Relaxed structures: InGaAsSb

In InGaAsSb, every As atom was replaced by N or P. Each began in the structure of InGaAsSb, and the atoms and the lattice relaxed within its symmetry.

InGaNSb (P3m1), relaxed in PBE (VASP):
{"group": "P3m1", "cell": {"a": 3.941, "c": 6.674}, "sites": [["Ga", "1a", 0, 0, 0.568], ["In", "1c", "2/3", "1/3", 0.942], ["N", "1a", 0, 0, 0.8611], ["Sb", "1c", "2/3", "1/3", 0.3787]]}

InGaPSb (P3m1), relaxed in PBE (VASP):
{"group": "P3m1", "cell": {"a": 4.289, "c": 7.066}, "sites": [["Ga", "1a", 0, 0, 0.5219], ["In", "1c", "2/3", "1/3", 0.9801], ["P", "1a", 0, 0, 0.8618], ["Sb", "1c", "2/3", "1/3", 0.386]]}

InGaPSb (P3m1), held on the lattice of InGaAsSb, relaxed in PBE (VASP):
{"group": "P3m1", "cell": {"a": 4.373, "c": 7.206}, "sites": [["Ga", "1a", 0, 0, 0.5222], ["In", "1c", "2/3", "1/3", 0.9796], ["P", "1a", 0, 0, 0.861], ["Sb", "1c", "2/3", "1/3", 0.387]]}
